Crystal record: Cu2SiSe3 (Imm2)

This crystal was modelled from Cu2SiS3 (Imm2) by replacing S by Se.

How was it computed?
The geometry is from r2SCAN (our DFT code, 500 eV cutoff) under symmetry constraints. Values from PBEsol (our DFT code) follow a separate relaxation.

Computing times, on virtual CPUs of a shared AMD EPYC server
Method | k-points | One run
r2SCAN (our DFT code) | 11×11×11 | 3.6 min on 1 CPU
PBEsol (our DFT code) | 11×11×11 | 2.2 min on 1 CPU
MS1 (VASP) | 11×11×11 | not given
MS2 (VASP) | 11×11×11 | not given
HISS (our DFT code) | 10×10×10 | 66 s on 16 CPUs
HSE06 (our DFT code) | 10×10×10 | 73 s on 16 CPUs
HSE06 (VASP) | 10×10×10 | not given
One run is the wall time to compute the 6-atom cell from scratch, at fixed geometry with those k-points, plus any analysis of its bands, orbitals and charges, which differs between methods. HSE06 (VASP) takes its exact exchange from every second k-point along each axis.

For the thermal conductivity, force constants were fitted to randomly displaced supercells, with k-meshes of their own, for the phonons' Boltzmann equation with three-phonon, four-phonon and isotope scattering. The crystal is perfect, ordered and at its 0 K volume, and conduction and scattering by electrons are left out. With r2SCAN or PBEsol, half of about 90 measured crystals came within a fifth and nine in ten within a factor of 2, not counting the softest and most anharmonic, for which no value is given. Where a gap was too narrow for Born charges, long-range dipole forces are left out, which in tests changed a value by up to about 10%. A learned potential lacks long-range dipole forces, and is typically 10 to 25% from DFT.

Where are the atoms?
The crystal is orthorhombic (Imm2). Its primitive cell in POSCAR format:
Cu2SiSe3
1.0
-3.888 0 0
0 0 -5.5355
1.944 -5.7746 -2.7678
Si Se Cu
1 3 2
Direct
0 0.0325 0
0.5 0.7701 0
0.1655 0.0846 0.3309
0.8345 0.4155 0.6691
0.3357 0.6629 0.6714
0.6643 0.3343 0.3286

What does the calculation predict?
Property | r2SCAN | PBEsol
Formation energy (eV/atom) | −0.346 | −0.270
Volume per atom (Å³) | 20.71 | 20.31
Mean lattice thermal conductivity at 300 K (W/(m K)) | 5.10 | 6.11
Bulk modulus (GPa) | n/a | 76

It has no band gap in r2SCAN, and the states at the Fermi level are mainly Se p and Cu d.

What has been measured?
A sample of this composition has been made, with a cell that fits Cc (Chen et al., 1999).

What is known of its stability?
At 0 K, r2SCAN finds no imaginary vibration at the zone centre.